Relaxed structures: PtNi2

The Ni and Pt atoms of PtNi2 were arranged in different patterns on the sites that they share. All patterns used one cell of 6 atoms, and the atoms and the lattice relaxed.

PtNi2 (Cmmm), spin-polarized, relaxed in LDA (VASP):
{"group": "Cmmm", "cell": {"a": 3.63, "b": 10.915, "c": 3.56}, "sites": [["Ni", "2b", 0, 0.5, 0], ["Ni", "2d", 0, 0, 0.5], ["Ni", "4j", 0, 0.3375, 0.5], ["Pt", "4i", 0, 0.1612, 0]]}

PtNi2 (Cmcm), spin-polarized, relaxed in LDA (VASP):
{"group": "Cmcm", "cell": {"a": 3.553, "b": 10.907, "c": 3.642}, "sites": [["Ni", "4c", 0, 0.2491, 0.25], ["Ni", "4c", 0, 0.4121, 0.75], ["Pt", "4c", 0, 0.0885, 0.75]]}
